Computed properties of Hg4SnGe3S4 (P3m1)

Hg4SnGe3S4 was modelled from HgSnS (P3m1) by replacing 75% of the Sn by Pb in an ordered pattern, then replacing Pb by Ge.

PBEsol: plane-wave DFT (our DFT code), gave the structure
PET-OMAD-S: machine-learned potential, relaxed for itself

Computing times, on virtual CPUs of a shared AMD EPYC server
Method | k-points | One run
PBEsol (our DFT code) | 6×4×4 | 53 s on 1 CPU
HSE12s (VASP) | 3×3×3 | not given
PET-OMAD-S | n/a | under 1 s on 1 CPU
One run is the wall time to compute the 12-atom cell from scratch, at fixed geometry with those k-points, plus any analysis of its bands, orbitals and charges, which differs between methods.

A machine-learned potential finds that this structure, once disturbed, distorts and gains at least 73 meV per atom. PBEsol: This metal's shear constants change too much with the k-mesh or smearing to give. The formation energy's elemental references include the S8 molecule. The density of states is a broadened average over interpolated bands, and can be 20% or more from the value at the Fermi level itself.

data_Hg4SnGe3S4
_symmetry_space_group_name_H-M 'P3m1'
_symmetry_Int_Tables_number 156
_cell_length_a 7.766
_cell_length_b 7.766
_cell_length_c 5.253
_cell_angle_alpha 90
_cell_angle_beta 90
_cell_angle_gamma 120
loop_
_atom_site_label
_atom_site_fract_x
_atom_site_fract_y
_atom_site_fract_z
S1 0 0 0.5928
S2 0.5066 0.0132 0.6118
Ge1 0.3418 0.1709 0.3751
Sn1 0.3333 0.6667 0.3478
Hg1 0.1547 0.3095 0.9936
Hg2 0.6667 0.3333 0.009

Property | PBEsol | PET-OMAD-S
Formation energy (eV/atom) | −0.144 | −0.159
Volume per atom (Å³) | 22.87 | 22.62
Bulk modulus (GPa) | n/a | 29
Density of states within 0.4 eV of E_F (states/eV per atom) | 0.16 | n/a

It has no band gap in PBEsol. SCAN+rVV10 in the program VASP has no result, as its relaxation didn't settle in 14 steps. r2SCAN in the program GPAW has no result, as its relaxation didn't settle in 14 steps.

At 0 K, PET-OMAD-S finds no imaginary vibration in a supercell of 24 atoms.